Relaxed structures: InGa3P2Sb2

A uniaxial stress strained InGa3P2Sb2 along [100]. Positive strain is tensile. Indices refer to the conventional cell of the ordered crystal (Pm). The atoms and the rest of the lattice relaxed, so that the only stress is the imposed one.

InGa3P2Sb2 (Pm), relaxed in r2SCAN:
{"group": "Pm", "cell": {"a": 6.808, "b": 4.133, "c": 7.287, "beta": 90.34}, "sites": [["Ga", "1a", 0.4828, 0, 0.8122], ["Ga", "1b", 0.521, 0.5, 0.3646], ["Ga", "1b", 0.9819, 0.5, 0.6827], ["In", "1a", 0.0185, 0, 0.1376], ["P", "1a", 0.1247, 0, 0.8066], ["P", "1b", 0.6239, 0.5, 0.6785], ["Sb", "1a", 0.613, 0, 0.1614], ["Sb", "1b", 0.1382, 0.5, 0.3564]]}

InGa3P2Sb2 (Pm), relaxed in PBEsol:
{"group": "Pm", "cell": {"a": 6.765, "b": 4.116, "c": 7.266, "beta": 90.34}, "sites": [["Ga", "1a", 0.4825, 0, 0.8118], ["Ga", "1b", 0.5228, 0.5, 0.366], ["Ga", "1b", 0.9808, 0.5, 0.6836], ["In", "1a", 0.0198, 0, 0.1357], ["P", "1a", 0.1242, 0, 0.8048], ["P", "1b", 0.6231, 0.5, 0.6802], ["Sb", "1a", 0.6127, 0, 0.161], ["Sb", "1b", 0.138, 0.5, 0.3568]]}

InGa3P2Sb2 (Pm), relaxed in r2SCAN+SOC:
{"group": "Pm", "cell": {"a": 6.807, "b": 4.133, "c": 7.286, "beta": 90.34}, "sites": [["Ga", "1a", 0.4829, 0, 0.8122], ["Ga", "1b", 0.5209, 0.5, 0.3646], ["Ga", "1b", 0.9819, 0.5, 0.6828], ["In", "1a", 0.0185, 0, 0.1375], ["P", "1a", 0.1247, 0, 0.8066], ["P", "1b", 0.6239, 0.5, 0.6786], ["Sb", "1a", 0.6131, 0, 0.1614], ["Sb", "1b", 0.138, 0.5, 0.3563]]}

InGa3P2Sb2 (Pm), relaxed in HSE06:
{"group": "Pm", "cell": {"a": 6.807, "b": 4.141, "c": 7.285, "beta": 90.31}, "sites": [["Ga", "1a", 0.4828, 0, 0.8126], ["Ga", "1b", 0.5212, 0.5, 0.364], ["Ga", "1b", 0.9819, 0.5, 0.6825], ["In", "1a", 0.0188, 0, 0.1382], ["P", "1a", 0.1243, 0, 0.8071], ["P", "1b", 0.6236, 0.5, 0.6787], ["Sb", "1a", 0.6136, 0, 0.1614], ["Sb", "1b", 0.1379, 0.5, 0.3555]]}

InGa3P2Sb2 (Pm), relaxed in HSEsol:
{"group": "Pm", "cell": {"a": 6.743, "b": 4.1, "c": 7.215, "beta": 90.33}, "sites": [["Ga", "1a", 0.4828, 0, 0.8124], ["Ga", "1b", 0.5215, 0.5, 0.3641], ["Ga", "1b", 0.9817, 0.5, 0.6829], ["In", "1a", 0.0188, 0, 0.1379], ["P", "1a", 0.1245, 0, 0.8065], ["P", "1b", 0.6236, 0.5, 0.6792], ["Sb", "1a", 0.6133, 0, 0.1611], ["Sb", "1b", 0.1378, 0.5, 0.3559]]}

InGa3P2Sb2 (Pm), -1.5% uniaxial strain along [100], relaxed in r2SCAN:
{"group": "Pm", "cell": {"a": 6.705, "b": 4.143, "c": 7.308, "beta": 90.36}, "sites": [["Ga", "1a", 0.4837, 0, 0.8122], ["Ga", "1b", 0.5227, 0.5, 0.3649], ["Ga", "1b", 0.9821, 0.5, 0.6832], ["In", "1a", 0.0212, 0, 0.1368], ["P", "1a", 0.1237, 0, 0.8059], ["P", "1b", 0.6227, 0.5, 0.6789], ["Sb", "1a", 0.6118, 0, 0.1614], ["Sb", "1b", 0.1361, 0.5, 0.3567]]}

InGa3P2Sb2 (Pm), -1.5% uniaxial strain along [100], relaxed in PBEsol:
{"group": "Pm", "cell": {"a": 6.664, "b": 4.126, "c": 7.288, "beta": 90.37}, "sites": [["Ga", "1a", 0.4835, 0, 0.812], ["Ga", "1b", 0.5247, 0.5, 0.3665], ["Ga", "1b", 0.9811, 0.5, 0.6838], ["In", "1a", 0.0225, 0, 0.1348], ["P", "1a", 0.1232, 0, 0.804], ["P", "1b", 0.6218, 0.5, 0.6808], ["Sb", "1a", 0.6113, 0, 0.1613], ["Sb", "1b", 0.1359, 0.5, 0.3568]]}

InGa3P2Sb2 (Pm), -1.5% uniaxial strain along [100], relaxed in r2SCAN+SOC:
{"group": "Pm", "cell": {"a": 6.705, "b": 4.142, "c": 7.307, "beta": 90.36}, "sites": [["Ga", "1a", 0.4838, 0, 0.8122], ["Ga", "1b", 0.5226, 0.5, 0.3649], ["Ga", "1b", 0.9821, 0.5, 0.6832], ["In", "1a", 0.0211, 0, 0.1368], ["P", "1a", 0.1238, 0, 0.8059], ["P", "1b", 0.6228, 0.5, 0.679], ["Sb", "1a", 0.6118, 0, 0.1615], ["Sb", "1b", 0.136, 0.5, 0.3566]]}

InGa3P2Sb2 (Pm), -1.5% uniaxial strain along [100], relaxed in HSE06:
{"group": "Pm", "cell": {"a": 6.705, "b": 4.15, "c": 7.306, "beta": 90.34}, "sites": [["Ga", "1a", 0.4836, 0, 0.8126], ["Ga", "1b", 0.5229, 0.5, 0.3641], ["Ga", "1b", 0.9821, 0.5, 0.683], ["In", "1a", 0.0214, 0, 0.1375], ["P", "1a", 0.1234, 0, 0.8065], ["P", "1b", 0.6224, 0.5, 0.6791], ["Sb", "1a", 0.6123, 0, 0.1615], ["Sb", "1b", 0.1358, 0.5, 0.3557]]}

InGa3P2Sb2 (Pm), -1.5% uniaxial strain along [100], relaxed in HSEsol:
{"group": "Pm", "cell": {"a": 6.641, "b": 4.11, "c": 7.238, "beta": 90.35}, "sites": [["Ga", "1a", 0.4838, 0, 0.8125], ["Ga", "1b", 0.5232, 0.5, 0.3644], ["Ga", "1b", 0.982, 0.5, 0.6833], ["In", "1a", 0.0215, 0, 0.137], ["P", "1a", 0.1235, 0, 0.8059], ["P", "1b", 0.6224, 0.5, 0.6796], ["Sb", "1a", 0.612, 0, 0.1614], ["Sb", "1b", 0.1357, 0.5, 0.356]]}

InGa3P2Sb2 (Pm), -3% uniaxial strain along [100], relaxed in r2SCAN:
{"group": "Pm", "cell": {"a": 6.603, "b": 4.151, "c": 7.333, "beta": 90.38}, "sites": [["Ga", "1a", 0.4847, 0, 0.8122], ["Ga", "1b", 0.5244, 0.5, 0.3652], ["Ga", "1b", 0.9825, 0.5, 0.6836], ["In", "1a", 0.0239, 0, 0.136], ["P", "1a", 0.1227, 0, 0.8054], ["P", "1b", 0.6215, 0.5, 0.6792], ["Sb", "1a", 0.6103, 0, 0.1616], ["Sb", "1b", 0.1339, 0.5, 0.3568]]}

InGa3P2Sb2 (Pm), -3% uniaxial strain along [100], relaxed in PBEsol:
{"group": "Pm", "cell": {"a": 6.562, "b": 4.137, "c": 7.312, "beta": 90.4}, "sites": [["Ga", "1a", 0.4848, 0, 0.8121], ["Ga", "1b", 0.5266, 0.5, 0.3669], ["Ga", "1b", 0.9817, 0.5, 0.6842], ["In", "1a", 0.0253, 0, 0.1339], ["P", "1a", 0.1221, 0, 0.8033], ["P", "1b", 0.6203, 0.5, 0.6812], ["Sb", "1a", 0.6097, 0, 0.1616], ["Sb", "1b", 0.1335, 0.5, 0.3568]]}

InGa3P2Sb2 (Pm), -3% uniaxial strain along [100], relaxed in r2SCAN+SOC:
{"group": "Pm", "cell": {"a": 6.602, "b": 4.152, "c": 7.33, "beta": 90.39}, "sites": [["Ga", "1a", 0.4848, 0, 0.8122], ["Ga", "1b", 0.5244, 0.5, 0.3651], ["Ga", "1b", 0.9825, 0.5, 0.6837], ["In", "1a", 0.024, 0, 0.136], ["P", "1a", 0.1227, 0, 0.8054], ["P", "1b", 0.6214, 0.5, 0.6793], ["Sb", "1a", 0.6104, 0, 0.1616], ["Sb", "1b", 0.1338, 0.5, 0.3567]]}

InGa3P2Sb2 (Pm), -3% uniaxial strain along [100], relaxed in HSE06:
{"group": "Pm", "cell": {"a": 6.603, "b": 4.16, "c": 7.329, "beta": 90.36}, "sites": [["Ga", "1a", 0.4847, 0, 0.8128], ["Ga", "1b", 0.5248, 0.5, 0.3647], ["Ga", "1b", 0.9826, 0.5, 0.6831], ["In", "1a", 0.0241, 0, 0.1365], ["P", "1a", 0.1222, 0, 0.8058], ["P", "1b", 0.6211, 0.5, 0.6796], ["Sb", "1a", 0.6108, 0, 0.1619], ["Sb", "1b", 0.1337, 0.5, 0.3556]]}

InGa3P2Sb2 (Pm), -3% uniaxial strain along [100], relaxed in HSEsol:
{"group": "Pm", "cell": {"a": 6.54, "b": 4.12, "c": 7.262, "beta": 90.38}, "sites": [["Ga", "1a", 0.4849, 0, 0.8128], ["Ga", "1b", 0.5252, 0.5, 0.365], ["Ga", "1b", 0.9825, 0.5, 0.6834], ["In", "1a", 0.0242, 0, 0.136], ["P", "1a", 0.1223, 0, 0.8051], ["P", "1b", 0.621, 0.5, 0.6802], ["Sb", "1a", 0.6105, 0, 0.1618], ["Sb", "1b", 0.1335, 0.5, 0.3558]]}

InGa3P2Sb2 (Pm), -4.5% uniaxial strain along [100], relaxed in r2SCAN:
{"group": "Pm", "cell": {"a": 6.501, "b": 4.162, "c": 7.356, "beta": 90.42}, "sites": [["Ga", "1a", 0.4859, 0, 0.8123], ["Ga", "1b", 0.5263, 0.5, 0.3654], ["Ga", "1b", 0.9831, 0.5, 0.684], ["In", "1a", 0.027, 0, 0.1353], ["P", "1a", 0.1214, 0, 0.8048], ["P", "1b", 0.62, 0.5, 0.6796], ["Sb", "1a", 0.6088, 0, 0.1617], ["Sb", "1b", 0.1314, 0.5, 0.3569]]}

InGa3P2Sb2 (Pm), -4.5% uniaxial strain along [100], relaxed in PBEsol:
{"group": "Pm", "cell": {"a": 6.461, "b": 4.149, "c": 7.337, "beta": 90.45}, "sites": [["Ga", "1a", 0.4862, 0, 0.8123], ["Ga", "1b", 0.5286, 0.5, 0.3674], ["Ga", "1b", 0.9825, 0.5, 0.6845], ["In", "1a", 0.0284, 0, 0.1328], ["P", "1a", 0.1207, 0, 0.8025], ["P", "1b", 0.6186, 0.5, 0.6818], ["Sb", "1a", 0.608, 0, 0.1621], ["Sb", "1b", 0.1309, 0.5, 0.3566]]}

InGa3P2Sb2 (Pm), -4.5% uniaxial strain along [100], relaxed in r2SCAN+SOC:
{"group": "Pm", "cell": {"a": 6.5, "b": 4.163, "c": 7.353, "beta": 90.42}, "sites": [["Ga", "1a", 0.486, 0, 0.8122], ["Ga", "1b", 0.5262, 0.5, 0.3654], ["Ga", "1b", 0.9832, 0.5, 0.6841], ["In", "1a", 0.027, 0, 0.1353], ["P", "1a", 0.1214, 0, 0.8047], ["P", "1b", 0.6199, 0.5, 0.6797], ["Sb", "1a", 0.6089, 0, 0.1618], ["Sb", "1b", 0.1313, 0.5, 0.3568]]}

InGa3P2Sb2 (Pm), -4.5% uniaxial strain along [100], relaxed in HSE06:
{"group": "Pm", "cell": {"a": 6.501, "b": 4.17, "c": 7.358, "beta": 90.39}, "sites": [["Ga", "1a", 0.486, 0, 0.8129], ["Ga", "1b", 0.5268, 0.5, 0.3653], ["Ga", "1b", 0.9833, 0.5, 0.6834], ["In", "1a", 0.0271, 0, 0.1354], ["P", "1a", 0.1209, 0, 0.8051], ["P", "1b", 0.6195, 0.5, 0.6801], ["Sb", "1a", 0.6092, 0, 0.1622], ["Sb", "1b", 0.1313, 0.5, 0.3556]]}

InGa3P2Sb2 (Pm), -4.5% uniaxial strain along [100], relaxed in HSEsol:
{"group": "Pm", "cell": {"a": 6.438, "b": 4.13, "c": 7.292, "beta": 90.42}, "sites": [["Ga", "1a", 0.4864, 0, 0.813], ["Ga", "1b", 0.5272, 0.5, 0.3657], ["Ga", "1b", 0.9833, 0.5, 0.6837], ["In", "1a", 0.0272, 0, 0.1347], ["P", "1a", 0.1209, 0, 0.8043], ["P", "1b", 0.6193, 0.5, 0.6807], ["Sb", "1a", 0.6088, 0, 0.1622], ["Sb", "1b", 0.131, 0.5, 0.3557]]}

InGa3P2Sb2 (Pm), -4.5% uniaxial strain along [100], other dimensions held, relaxed in r2SCAN:
{"group": "Pm", "cell": {"a": 6.501, "b": 4.135, "c": 7.285, "beta": 90.32}, "sites": [["Ga", "1a", 0.4854, 0, 0.8127], ["Ga", "1b", 0.5261, 0.5, 0.3662], ["Ga", "1b", 0.9824, 0.5, 0.684], ["In", "1a", 0.0262, 0, 0.1345], ["P", "1a", 0.122, 0, 0.8032], ["P", "1b", 0.6203, 0.5, 0.6809], ["Sb", "1a", 0.6094, 0, 0.1621], ["Sb", "1b", 0.1323, 0.5, 0.3565]]}

InGa3P2Sb2 (Pm), -4.5% uniaxial strain along [100], other dimensions held, relaxed in PBEsol:
{"group": "Pm", "cell": {"a": 6.461, "b": 4.116, "c": 7.266, "beta": 90.33}, "sites": [["Ga", "1a", 0.4855, 0, 0.8128], ["Ga", "1b", 0.5284, 0.5, 0.3684], ["Ga", "1b", 0.9816, 0.5, 0.6844], ["In", "1a", 0.0275, 0, 0.1319], ["P", "1a", 0.1214, 0, 0.8007], ["P", "1b", 0.619, 0.5, 0.6832], ["Sb", "1a", 0.6086, 0, 0.1624], ["Sb", "1b", 0.1319, 0.5, 0.3562]]}

InGa3P2Sb2 (Pm), -4.5% uniaxial strain along [100], other dimensions held, relaxed in r2SCAN+SOC:
{"group": "Pm", "cell": {"a": 6.5, "b": 4.134, "c": 7.286, "beta": 90.32}, "sites": [["Ga", "1a", 0.4854, 0, 0.8124], ["Ga", "1b", 0.5261, 0.5, 0.366], ["Ga", "1b", 0.9825, 0.5, 0.6842], ["In", "1a", 0.0262, 0, 0.1347], ["P", "1a", 0.122, 0, 0.8035], ["P", "1b", 0.6203, 0.5, 0.6807], ["Sb", "1a", 0.6093, 0, 0.1619], ["Sb", "1b", 0.1322, 0.5, 0.3566]]}

InGa3P2Sb2 (Pm), -4.5% uniaxial strain along [100], other dimensions held, relaxed in HSE06:
{"group": "Pm", "cell": {"a": 6.501, "b": 4.141, "c": 7.285, "beta": 90.3}, "sites": [["Ga", "1a", 0.4853, 0, 0.8132], ["Ga", "1b", 0.5266, 0.5, 0.3659], ["Ga", "1b", 0.9825, 0.5, 0.6835], ["In", "1a", 0.0263, 0, 0.1349], ["P", "1a", 0.1215, 0, 0.8036], ["P", "1b", 0.6199, 0.5, 0.6812], ["Sb", "1a", 0.6097, 0, 0.1624], ["Sb", "1b", 0.1322, 0.5, 0.3553]]}

InGa3P2Sb2 (Pm), -4.5% uniaxial strain along [100], other dimensions held, relaxed in HSEsol:
{"group": "Pm", "cell": {"a": 6.438, "b": 4.102, "c": 7.214, "beta": 90.32}, "sites": [["Ga", "1a", 0.4856, 0, 0.8134], ["Ga", "1b", 0.527, 0.5, 0.3665], ["Ga", "1b", 0.9825, 0.5, 0.6836], ["In", "1a", 0.0263, 0, 0.134], ["P", "1a", 0.1216, 0, 0.8025], ["P", "1b", 0.6197, 0.5, 0.6822], ["Sb", "1a", 0.6094, 0, 0.1626], ["Sb", "1b", 0.132, 0.5, 0.3552]]}
